Relaxed structures: VMoB3

The Mo and V atoms of VMoB3 were arranged in different patterns on the sites that they share. All patterns used one cell of 20 atoms with 8 of these sites, and the atoms and the lattice relaxed.

VMoB3 (C2/m), relaxed in r2SCAN:
{"group": "C2/m", "cell": {"a": 18.742, "b": 3.1, "c": 6.063, "beta": 90.09}, "sites": [["B", "4i", 0.0231, 0.5, 0.1209], ["B", "4i", 0.0233, 0.5, 0.6299], ["B", "4i", 0.1165, 0.5, 0.6311], ["B", "4i", 0.1179, 0.5, 0.1214], ["B", "4i", 0.1683, 0.5, 0.8808], ["B", "4i", 0.1699, 0.5, 0.3698], ["Mo", "4i", 0.0707, 0, 0.3741], ["Mo", "4i", 0.2036, 0, 0.6301], ["V", "4i", 0.0712, 0, 0.8761], ["V", "4i", 0.2031, 0, 0.1222]]}

VMoB3 (C2/m), relaxed in PBEsol:
{"group": "C2/m", "cell": {"a": 18.69, "b": 3.08, "c": 6.046, "beta": 90.09}, "sites": [["B", "4i", 0.0231, 0.5, 0.121], ["B", "4i", 0.0233, 0.5, 0.6298], ["B", "4i", 0.1166, 0.5, 0.631], ["B", "4i", 0.118, 0.5, 0.1214], ["B", "4i", 0.1685, 0.5, 0.8807], ["B", "4i", 0.17, 0.5, 0.3699], ["Mo", "4i", 0.0708, 0, 0.374], ["Mo", "4i", 0.2038, 0, 0.6301], ["V", "4i", 0.071, 0, 0.8764], ["V", "4i", 0.2033, 0, 0.1221]]}

VMoB3 (Amm2), Amm2 order with 56% unlike pairs, relaxed in r2SCAN:
{"group": "Amm2", "cell": {"a": 3.028, "b": 3.1, "c": 18.753}, "sites": [["B", "2a", 0, 0, 0.3288], ["B", "2a", 0, 0, 0.5239], ["B", "2a", 0, 0, 0.6153], ["B", "2b", 0.5, 0, 0.3803], ["B", "2b", 0.5, 0, 0.4779], ["B", "2b", 0.5, 0, 0.6662], ["Mo", "2a", 0, 0, 0.2042], ["Mo", "2a", 0, 0, 0.9286], ["V", "2b", 0.5, 0, 0.0707], ["V", "2b", 0.5, 0, 0.7973]]}

VMoB3 (Amm2), Amm2 order with 56% unlike pairs, relaxed in PBEsol:
{"group": "Amm2", "cell": {"a": 3.019, "b": 3.08, "c": 18.699}, "sites": [["B", "2a", 0, 0, 0.3803], ["B", "2a", 0, 0, 0.4778], ["B", "2a", 0, 0, 0.6664], ["B", "2b", 0.5, 0, 0.3287], ["B", "2b", 0.5, 0, 0.5239], ["B", "2b", 0.5, 0, 0.6154], ["Mo", "2b", 0.5, 0, 0.2043], ["Mo", "2b", 0.5, 0, 0.9286], ["V", "2a", 0, 0, 0.0706], ["V", "2a", 0, 0, 0.7971]]}

VMoB3 (Amm2), Amm2 order with 39% unlike pairs, relaxed in r2SCAN:
{"group": "Amm2", "cell": {"a": 6.057, "b": 3.11, "c": 18.696}, "sites": [["B", "2a", 0, 0, 0.3287], ["B", "2a", 0, 0, 0.5233], ["B", "2a", 0, 0, 0.621], ["B", "2b", 0.5, 0, 0.3315], ["B", "2b", 0.5, 0, 0.5221], ["B", "2b", 0.5, 0, 0.619], ["B", "4c", 0.2442, 0, 0.6733], ["B", "4c", 0.2539, 0, 0.4757], ["B", "4c", 0.2541, 0, 0.3813], ["Mo", "2a", 0, 0, 0.928], ["Mo", "2b", 0.5, 0, 0.2061], ["Mo", "4c", 0.2494, 0, 0.0721], ["V", "2a", 0, 0, 0.2051], ["V", "2b", 0.5, 0, 0.9278], ["V", "4c", 0.2464, 0, 0.798]]}

VMoB3 (Amm2), Amm2 order with 39% unlike pairs, relaxed in PBEsol:
{"group": "Amm2", "cell": {"a": 6.041, "b": 3.091, "c": 18.64}, "sites": [["B", "2a", 0, 0, 0.381], ["B", "2a", 0, 0, 0.4778], ["B", "2a", 0, 0, 0.6687], ["B", "2b", 0.5, 0, 0.379], ["B", "2b", 0.5, 0, 0.4766], ["B", "2b", 0.5, 0, 0.6714], ["B", "4c", 0.246, 0, 0.6188], ["B", "4c", 0.2462, 0, 0.5243], ["B", "4c", 0.2557, 0, 0.3266], ["Mo", "2a", 0, 0, 0.7937], ["Mo", "2b", 0.5, 0, 0.0721], ["Mo", "4c", 0.2505, 0, 0.928], ["V", "2a", 0, 0, 0.0719], ["V", "2b", 0.5, 0, 0.7947], ["V", "4c", 0.2536, 0, 0.2021]]}

VMoB3 (Cmcm), relaxed in r2SCAN:
{"group": "Cmcm", "cell": {"a": 3.12, "b": 18.669, "c": 3.022}, "sites": [["B", "4c", 0, 0.3263, 0.75], ["B", "4c", 0, 0.3785, 0.25], ["B", "4c", 0, 0.4762, 0.25], ["Mo", "4c", 0, 0.0735, 0.25], ["V", "4c", 0, 0.204, 0.75]]}

VMoB3 (Cmcm), relaxed in PBEsol:
{"group": "Cmcm", "cell": {"a": 3.101, "b": 18.605, "c": 3.015}, "sites": [["B", "4c", 0, 0.3262, 0.75], ["B", "4c", 0, 0.3785, 0.25], ["B", "4c", 0, 0.4762, 0.25], ["Mo", "4c", 0, 0.0734, 0.25], ["V", "4c", 0, 0.2041, 0.75]]}
